Computed properties of ZrWSe4 (Cm)

This crystal was derived from TiMoSe4 (Cm; itself made from MoSe2 by substitution) by replacing Ti by Zr, then replacing Mo by W.

Our DFT code relaxed the cell in r2SCAN+D3(BJ), with our DFT code's soft PAW datasets, plane waves to 500 eV, Gaussian smearing of 0.1 eV. That geometry also served for the hybrid HSE06+D3(BJ) (our DFT code). A copy was also relaxed with rVV10 (our DFT code).

Computing times, on virtual CPUs of a shared AMD EPYC server
Method | k-points | One run
r2SCAN+D3(BJ) (our DFT code) | 11×6×11 | 2.3 min on 2 CPUs
r2SCAN+D3(BJ) (VASP) | 11×6×11 | not given
rVV10 (our DFT code) | 11×6×11 | 2.7 min on 1 CPU
r2SCAN+rVV10 (our DFT code) | 11×6×11 | 2.4 min on 1 CPU
HSE06+D3(BJ) (our DFT code) | 10×6×10 | 2.3 min on 12 CPUs
One run is the wall time to compute the 6-atom cell from scratch, at fixed geometry with those k-points, plus any analysis of its bands, orbitals and charges, which differs between methods.

HSE06+D3(BJ) tends to make a metal's bands too wide and its moments too large, so a GGA is often nearer to measurement. The density of states is a broadened average over interpolated bands, and can be 20% or more from the value at the Fermi level itself.

Formation energy (eV/atom): r2SCAN+D3(BJ) gives −0.908, rVV10 gives −0.726
Volume per atom (Å³): r2SCAN+D3(BJ) gives 22.55, rVV10 gives 23.29
Density of states within 0.4 eV of E_F (states/eV per atom): r2SCAN+D3(BJ) gives 0.47, HSE06+D3(BJ) gives 0.32, rVV10 gives 0.57

It has no band gap in r2SCAN+D3(BJ), and the states at the Fermi level are mainly W d and Se p. It has none in HSE06+D3(BJ) either.

The crystal is monoclinic (Cm). Its primitive cell in extended XYZ format, in Å:
6
Lattice="0 3.4543 0 -0.8959 0 6.0261 6.5245 -1.7272 -0.1709" pbc="T T T"
Zr -0.728 1.727 4.916
Se 1.425 1.727 1.321
Se 4.774 0 0.683
Se 1.133 0 4.205
Se 4.224 1.727 3.516
W -0.305 0 2.092